Relaxed structures: FeCo2Pt

A uniaxial stress strained FeCo2Pt along [001]. Positive strain is tensile. Indices refer to the conventional cell of the ordered crystal (Cm). On the tetragonal axes of the simpler crystal in which Fe and Pt aren't told apart, [001] is of the type <201>. The atoms and the rest of the lattice relaxed, so that the only stress is the imposed one.

FeCo2Pt (Cm), -1.5% uniaxial strain along [001], spin-polarized, relaxed in PBE (VASP):
{"group": "Cm", "cell": {"a": 8.982, "b": 5.304, "c": 6.261, "beta": 91.58}, "sites": [["Co", "4b", 0.0843, 0.2407, 0.3456], ["Co", "4b", 0.2522, 0.2468, 0.9893], ["Co", "4b", 0.4138, 0.2413, 0.6637], ["Fe", "2a", 0.1656, 0.5, 0.6649], ["Fe", "2a", 0.1661, 0, 0.6649], ["Fe", "2a", 0.3318, 0, 0.3373], ["Pt", "2a", 0.0031, 0.5, 0.0046], ["Pt", "2a", 0.0044, 0, 0.9928], ["Pt", "2a", 0.3283, 0.5, 0.3383]]}

FeCo2Pt (Cm), -0.75% uniaxial strain along [001], spin-polarized, relaxed in PBE (VASP):
{"group": "Cm", "cell": {"a": 8.965, "b": 5.291, "c": 6.308, "beta": 91.56}, "sites": [["Co", "4b", 0.0841, 0.241, 0.3452], ["Co", "4b", 0.2522, 0.2477, 0.9894], ["Co", "4b", 0.4141, 0.2426, 0.6639], ["Fe", "2a", 0.1654, 0.5, 0.6646], ["Fe", "2a", 0.1663, 0, 0.6652], ["Fe", "2a", 0.3319, 0, 0.3375], ["Pt", "2a", 0.0027, 0.5, 0.0042], ["Pt", "2a", 0.0046, 0, 0.993], ["Pt", "2a", 0.3284, 0.5, 0.3386]]}

FeCo2Pt (Cm), +0.75% uniaxial strain along [001], spin-polarized, relaxed in PBE (VASP):
{"group": "Cm", "cell": {"a": 8.933, "b": 5.268, "c": 6.404, "beta": 91.56}, "sites": [["Co", "4b", 0.0838, 0.2417, 0.3444], ["Co", "4b", 0.2522, 0.249, 0.9894], ["Co", "4b", 0.4143, 0.2442, 0.6644], ["Fe", "2a", 0.1651, 0.5, 0.6641], ["Fe", "2a", 0.1663, 0, 0.6658], ["Fe", "2a", 0.3322, 0, 0.3377], ["Pt", "2a", 0.0023, 0.5, 0.0035], ["Pt", "2a", 0.0047, 0, 0.9933], ["Pt", "2a", 0.3287, 0.5, 0.3392]]}

FeCo2Pt (Cm), +1.5% uniaxial strain along [001], spin-polarized, relaxed in PBE (VASP):
{"group": "Cm", "cell": {"a": 8.919, "b": 5.258, "c": 6.451, "beta": 91.56}, "sites": [["Co", "4b", 0.0838, 0.242, 0.3441], ["Co", "4b", 0.2522, 0.2496, 0.9895], ["Co", "4b", 0.4144, 0.2448, 0.6646], ["Fe", "2a", 0.165, 0.5, 0.6638], ["Fe", "2a", 0.1662, 0, 0.666], ["Fe", "2a", 0.3323, 0, 0.3377], ["Pt", "2a", 0.0021, 0.5, 0.0032], ["Pt", "2a", 0.0047, 0, 0.9934], ["Pt", "2a", 0.3288, 0.5, 0.3395]]}

FeCo2Pt (Cm), +1.5% uniaxial strain along [001], other dimensions held, spin-polarized, relaxed in PBE (VASP):
{"group": "Cm", "cell": {"a": 8.949, "b": 5.279, "c": 6.451, "beta": 91.58}, "sites": [["Co", "4b", 0.0839, 0.2415, 0.344], ["Co", "4b", 0.2522, 0.2497, 0.9893], ["Co", "4b", 0.4142, 0.2448, 0.6647], ["Fe", "2a", 0.1648, 0.5, 0.6636], ["Fe", "2a", 0.1661, 0, 0.6661], ["Fe", "2a", 0.3326, 0, 0.3379], ["Pt", "2a", 0.0021, 0.5, 0.0031], ["Pt", "2a", 0.0048, 0, 0.9935], ["Pt", "2a", 0.3289, 0.5, 0.3396]]}
